Relaxed structures: Ag3Rh3Co6Al4

In Ag3Rh3Co6Al4, every Co atom was replaced by Ni, Cu or Ir. Each began in the structure of Ag3Rh3Co6Al4, and the atoms and the lattice relaxed within its symmetry.

Ag3Rh3Ni6Al4 (Cm), relaxed in r2SCAN:
{"group": "Cm", "cell": {"a": 10.333, "b": 7.751, "c": 6.996, "beta": 131.85}, "sites": [["Ag", "2a", 0.3615, 0, 0.3693], ["Ag", "2a", 0.3639, 0.5, 0.3743], ["Ag", "2a", 0.3825, 0.5, 0.879], ["Al", "2a", 0.0927, 0.5, 0.3331], ["Al", "2a", 0.1102, 0, 0.3679], ["Al", "4b", 0.4209, 0.2436, 0.6805], ["Ni", "2a", 0.1311, 0.5, 0.8836], ["Ni", "2a", 0.1333, 0, 0.8734], ["Ni", "4b", 0.1271, 0.2498, 0.1547], ["Ni", "4b", 0.3495, 0.2471, 0.0951], ["Rh", "2a", 0.3726, 0, 0.8653], ["Rh", "4b", 0.1285, 0.2544, 0.5968]]}

Ag3Rh3Cu6Al4 (Cm), relaxed in r2SCAN:
{"group": "Cm", "cell": {"a": 10.328, "b": 8.174, "c": 7.232, "beta": 134.34}, "sites": [["Ag", "2a", 0.0161, 0.5, 0.1054], ["Ag", "2a", 0.4963, 0, 0.6609], ["Ag", "2a", 0.4985, 0.5, 0.6614], ["Al", "2a", 0.2107, 0, 0.5925], ["Al", "2a", 0.2347, 0.5, 0.6458], ["Al", "4b", 0.2389, 0.2413, 0.3065], ["Cu", "2a", 0.2949, 0, 0.1565], ["Cu", "2a", 0.3023, 0.5, 0.1655], ["Cu", "4b", 0.2483, 0.2525, 0.9178], ["Cu", "4b", 0.4342, 0.25, 0.8115], ["Rh", "2a", 0.0218, 0, 0.1092], ["Rh", "4b", 0.0409, 0.2551, 0.4155]]}

Ag3Rh3Ir6Al4 (Cm), held on the lattice of Ag3Rh3Co6Al4, relaxed in PBEsol:
{"group": "Cm", "cell": {"a": 10.298, "b": 7.742, "c": 6.984, "beta": 131.72}, "sites": [["Ag", "2a", 0.3689, 0.5, 0.8548], ["Ag", "2a", 0.3734, 0, 0.3836], ["Ag", "2a", 0.3746, 0.5, 0.3858], ["Al", "2a", 0.101, 0.5, 0.351], ["Al", "2a", 0.1085, 0, 0.3613], ["Al", "4b", 0.4085, 0.248, 0.6596], ["Ir", "2a", 0.1225, 0.5, 0.8785], ["Ir", "2a", 0.1308, 0, 0.8791], ["Ir", "4b", 0.1314, 0.2513, 0.1679], ["Ir", "4b", 0.3492, 0.251, 0.0948], ["Rh", "2a", 0.3725, 0, 0.871], ["Rh", "4b", 0.1348, 0.2486, 0.5952]]}

Ag3Rh3Ir6Al4 (Cm), held on the lattice of Ag3Rh3Co6Al4, relaxed in r2SCAN:
{"group": "Cm", "cell": {"a": 10.327, "b": 7.905, "c": 6.945, "beta": 130.93}, "sites": [["Ag", "2a", 0.3667, 0.5, 0.8493], ["Ag", "2a", 0.3733, 0, 0.3861], ["Ag", "2a", 0.374, 0.5, 0.3887], ["Al", "2a", 0.0961, 0.5, 0.3434], ["Al", "2a", 0.1054, 0, 0.3575], ["Al", "4b", 0.4133, 0.247, 0.6662], ["Ir", "2a", 0.1253, 0.5, 0.8815], ["Ir", "2a", 0.1328, 0, 0.8817], ["Ir", "4b", 0.1329, 0.2508, 0.1729], ["Ir", "4b", 0.3473, 0.2507, 0.0921], ["Rh", "2a", 0.3695, 0, 0.8648], ["Rh", "4b", 0.1349, 0.2486, 0.5923]]}
